Ag2Li2Cl3Br (Pmm2)

This crystal was built from Ag2Cu2Cl3Br (Pmm2; itself made from AgCl by substitution) by replacing Cu by Li.

How was it computed?
GPAW relaxed the cell in PBE, with GPAW's PBE PAW data sets, plane waves to 550 eV, Gaussian smearing of 0.1 eV. A copy was also relaxed with the machine-learned potential MACE-MPA-0.

Computing times, on virtual CPUs of a shared server
Method | k-points | One run
PBE (GPAW) | 9×6×5 | 3.1 min on 2 CPUs
MACE-MPA-0 | n/a | under 1 s on 1 CPU
One run is the wall time to compute the 8-atom cell from scratch, at fixed geometry with those k-points, plus any analysis of its bands, orbitals and charges, which differs between methods.

The formation energy's elemental references include the Br2 molecule. In PBE, the valence edge lies off the points of symmetry and was only roughly located, which at times puts the hole mass 10% or more off.

Where are the atoms?
Orthorhombic, Pmm2 (No. 25), with a = 3.861 Å, b = 5.495 Å, c = 7.844 Å
Cl 1b (0, 1/2, 0.522), 1c (1/2, 0, 0.767), 1c (1/2, 0, 0.241)
Li 1a (0, 0, 0.987), 1d (1/2, 1/2, 0.740)
Br 1b (0, 1/2, 0.986)
Ag 1d (1/2, 1/2, 0.253), 1a (0, 0, 0.503)

Li has 2 Br at 2.73 to 2.75 and 4 Cl at 2.58 to 2.78 Å.

What does the calculation predict?
Property | Method and value
Band gap (eV) | PBE gives 2.02
Formation energy (eV/atom) | PBE gives −1.085, MACE-MPA-0 gives −1.152
Volume per atom (Å³) | PBE gives 20.81, MACE-MPA-0 gives 20.82
Harmonic-mean electron mass (m_e) | PBE gives 0.370
Harmonic-mean hole mass (m_e) | PBE gives 0.99

In PBE the gap is indirect; the valence edge is mainly Ag d and Cl p; the conduction edge is mainly Ag s and Cl s. Local-orbital RPBE in the program SIESTA has no result, as its relaxation didn't settle in 14 steps.

What is known of its stability?
At 0 K, MACE-MPA-0 finds it unstable, with imaginary vibration at the zone centre (down to 140i cm⁻¹).